Relaxed structures: Mg12PdIn3

The amount of Ca in Mg12PdIn3 was varied, by putting it in place of one Mg atom (site 1 of 5) in cells of 32 and 16 atoms. In each cell the atoms and the lattice relaxed.

Mg12PdIn3 (P4/mmm), relaxed in SCAN+rVV10 (VASP):
{"group": "P4/mmm", "cell": {"a": 4.367, "c": 17.388}, "sites": [["In", "1d", 0.5, 0.5, 0.5], ["In", "2h", 0.5, 0.5, 0.2397], ["Mg", "1a", 0, 0, 0], ["Mg", "1b", 0, 0, 0.5], ["Mg", "2g", 0, 0, 0.2388], ["Mg", "4i", 0, 0.5, 0.108], ["Mg", "4i", 0, 0.5, 0.3694], ["Pd", "1c", 0.5, 0.5, 0]]}

Ca substituting for Mg (site 1 of 5) in Mg12PdIn3 (P4/mmm), 4.17% Ca, relaxed in r2SCAN (VASP):
{"group": "I4/mmm", "cell": {"a": 6.226, "c": 35.488}, "sites": [["Ca", "2a", 0, 0, 0], ["In", "4d", 0, 0.5, 0.25], ["In", "8g", 0, 0.5, 0.1239], ["Mg", "2b", 0, 0, 0.5], ["Mg", "4e", 0, 0, 0.1217], ["Mg", "4e", 0, 0, 0.2503], ["Mg", "4e", 0, 0, 0.3758], ["Mg", "16m", 0.2433, 0.2433, 0.4403], ["Mg", "16m", 0.2489, 0.2489, 0.1869], ["Pd", "4c", 0, 0.5, 0]]}

Ca substituting for Mg (site 1 of 5) in Mg12PdIn3 (P4/mmm), 4.17% Ca, relaxed in PBEsol (VASP):
{"group": "I4/mmm", "cell": {"a": 6.212, "c": 35.448}, "sites": [["Ca", "2a", 0, 0, 0], ["In", "4d", 0, 0.5, 0.25], ["In", "8g", 0, 0.5, 0.1236], ["Mg", "2b", 0, 0, 0.5], ["Mg", "4e", 0, 0, 0.1214], ["Mg", "4e", 0, 0, 0.2502], ["Mg", "4e", 0, 0, 0.3763], ["Mg", "16m", 0.2439, 0.2439, 0.4409], ["Mg", "16m", 0.2491, 0.2491, 0.1868], ["Pd", "4c", 0, 0.5, 0]]}

Ca substituting for Mg (site 1 of 5) in Mg12PdIn3 (P4/mmm), 4.17% Ca, relaxed in SCAN+rVV10 (VASP):
{"group": "I4/mmm", "cell": {"a": 6.192, "c": 35.297}, "sites": [["Ca", "2a", 0, 0, 0], ["In", "4d", 0, 0.5, 0.25], ["In", "8g", 0, 0.5, 0.1235], ["Mg", "2b", 0, 0, 0.5], ["Mg", "4e", 0, 0, 0.1209], ["Mg", "4e", 0, 0, 0.2501], ["Mg", "4e", 0, 0, 0.3766], ["Mg", "16m", 0.2434, 0.2434, 0.4412], ["Mg", "16m", 0.2491, 0.2491, 0.1866], ["Pd", "4c", 0, 0.5, 0]]}

Ca substituting for Mg (site 1 of 5) in Mg12PdIn3 (P4/mmm), 8.33% Ca, relaxed in r2SCAN (VASP):
{"group": "P4/mmm", "cell": {"a": 4.38, "c": 18.366}, "sites": [["Ca", "1a", 0, 0, 0], ["In", "1d", 0.5, 0.5, 0.5], ["In", "2h", 0.5, 0.5, 0.2536], ["Mg", "1b", 0, 0, 0.5], ["Mg", "2g", 0, 0, 0.2498], ["Mg", "4i", 0, 0.5, 0.1268], ["Mg", "4i", 0, 0.5, 0.3753], ["Pd", "1c", 0.5, 0.5, 0]]}

Ca substituting for Mg (site 1 of 5) in Mg12PdIn3 (P4/mmm), 8.33% Ca, relaxed in PBEsol (VASP):
{"group": "P4/mmm", "cell": {"a": 4.369, "c": 18.312}, "sites": [["Ca", "1a", 0, 0, 0], ["In", "1d", 0.5, 0.5, 0.5], ["In", "2h", 0.5, 0.5, 0.2525], ["Mg", "1b", 0, 0, 0.5], ["Mg", "2g", 0, 0, 0.2478], ["Mg", "4i", 0, 0.5, 0.1241], ["Mg", "4i", 0, 0.5, 0.3743], ["Pd", "1c", 0.5, 0.5, 0]]}

Ca substituting for Mg (site 1 of 5) in Mg12PdIn3 (P4/mmm), 8.33% Ca, relaxed in SCAN+rVV10 (VASP):
{"group": "P4/mmm", "cell": {"a": 4.345, "c": 18.348}, "sites": [["Ca", "1a", 0, 0, 0], ["In", "1d", 0.5, 0.5, 0.5], ["In", "2h", 0.5, 0.5, 0.2528], ["Mg", "1b", 0, 0, 0.5], ["Mg", "2g", 0, 0, 0.2476], ["Mg", "4i", 0, 0.5, 0.1246], ["Mg", "4i", 0, 0.5, 0.3743], ["Pd", "1c", 0.5, 0.5, 0]]}
